Computed properties of ScTi7Mo2Al6 (C2)

ScTi7Mo2Al6 was derived from Sc4MoAl3 (I4/mmm) by replacing 87.5% of the Sc by Ti in an ordered pattern.

PBEsol: plane-wave DFT (our DFT code), gave the structure
HSE06: hybrid DFT (our DFT code), relaxed for itself
PET-OMAD-S: machine-learned potential, relaxed for itself
r2SCAN: meta-GGA DFT (VASP), at the PBEsol geometry

Computing times, on virtual CPUs of a shared AMD EPYC server
Method | k-points | One run
PBEsol (our DFT code) | 5×6×6 | 1.8 min on 1 CPU
r2SCAN (VASP) | 5×6×6 | not given
HSE06 (our DFT code) | 5×6×6 | 1.8 min on 8 CPUs
PET-OMAD-S | n/a | under 1 s on 1 CPU
One run is the wall time to compute the 16-atom cell from scratch, at fixed geometry with those k-points, plus any analysis of its bands, orbitals and charges, which differs between methods.

HSE06 tends to make a metal's bands too wide and its moments too large, so a GGA is often nearer to measurement. The density of states is a broadened average over interpolated bands, and can be 20% or more from the value at the Fermi level itself. A review of the runs doubts the density of states, as the average over energy may be far from the value at the Fermi level itself, and can even change the other way.

The crystal is monoclinic (C2). Its primitive cell in POSCAR format:
ScTi7Mo2Al6
1.0
-4.4347 4.4093 0
-4.4406 -4.415 0
2.2203 2.2075 6.5236
Al Ti Sc Mo
6 7 1 2
Direct
0.0014 0.507 0.004
0.4986 0.9969 0.004
0.9906 0.2533 0.4852
0.5094 0.732 0.4852
0.5103 0.264 0.5059
0.9897 0.7419 0.5059
0.75 0.3653 0.2306
0.25 0.874 0.248
0.75 0.1302 0.7604
0.25 0.6297 0.7594
0.75 0.8738 0.2477
0.25 0.372 0.244
0.75 0.6325 0.7649
0.25 0.1235 0.747
0.9985 0.9969 0.0039
0.5015 0.507 0.0039

Method | Formation energy (eV/atom) | Volume per atom (Å³) | Bulk modulus (GPa) | Density of states within 0.4 eV of E_F (states/eV per atom)
PBEsol | −0.359 | 15.97 | n/a | 0.75
HSE06 | −0.396 | 16.14 | n/a | 0.47
PET-OMAD-S | −0.336 | 15.94 | 119 | n/a
r2SCAN | n/a | n/a | n/a | 0.67

It has no band gap in PBEsol, and the states at the Fermi level are mainly Ti d. It has none in HSE06 either.

At 0 K, PET-OMAD-S finds no imaginary vibration in a supercell of 64 atoms.